Relaxed structures: BaAgZn2Ga

In BaAgZn2Ga, every Ag atom was replaced by Cu or Au. Each began in the structure of BaAgZn2Ga, and the atoms and the lattice relaxed within its symmetry.

BaAgZn2Ga (Imm2), relaxed in PBEsol:
{"group": "Imm2", "cell": {"a": 4.631, "b": 4.678, "c": 10.058}, "sites": [["Ag", "2b", 0, 0.5, 0.7467], ["Ba", "2a", 0, 0, 0.0001], ["Ga", "2a", 0, 0, 0.6281], ["Zn", "2a", 0, 0, 0.3728], ["Zn", "2b", 0, 0.5, 0.2483]]}

BaCuZn2Ga (Imm2), relaxed in PBEsol:
{"group": "Imm2", "cell": {"a": 4.514, "b": 4.518, "c": 9.991}, "sites": [["Ba", "2a", 0, 0, 0.0008], ["Cu", "2b", 0, 0.5, 0.7445], ["Ga", "2a", 0, 0, 0.6341], ["Zn", "2a", 0, 0, 0.3674], ["Zn", "2b", 0, 0.5, 0.2493]]}

BaAuZn2Ga (Imm2), relaxed in PBEsol:
{"group": "Imm2", "cell": {"a": 4.622, "b": 4.651, "c": 10.082}, "sites": [["Au", "2b", 0, 0.5, 0.7461], ["Ba", "2a", 0, 0, 0.0002], ["Ga", "2a", 0, 0, 0.6293], ["Zn", "2a", 0, 0, 0.3713], ["Zn", "2b", 0, 0.5, 0.2493]]}

BaCuZn2Ga (Imm2), held on the lattice of BaAgZn2Ga, relaxed in r2SCAN:
{"group": "Imm2", "cell": {"a": 4.68, "b": 4.749, "c": 10.169}, "sites": [["Ba", "2a", 0, 0, 0.0023], ["Cu", "2b", 0, 0.5, 0.743], ["Ga", "2a", 0, 0, 0.639], ["Zn", "2a", 0, 0, 0.3632], ["Zn", "2b", 0, 0.5, 0.2486]]}

BaCuZn2Ga (Imm2), held on the lattice of BaAgZn2Ga, relaxed in PBEsol:
{"group": "Imm2", "cell": {"a": 4.631, "b": 4.678, "c": 10.058}, "sites": [["Ba", "2a", 0, 0, 0.0018], ["Cu", "2b", 0, 0.5, 0.7435], ["Ga", "2a", 0, 0, 0.6369], ["Zn", "2a", 0, 0, 0.3646], ["Zn", "2b", 0, 0.5, 0.2493]]}
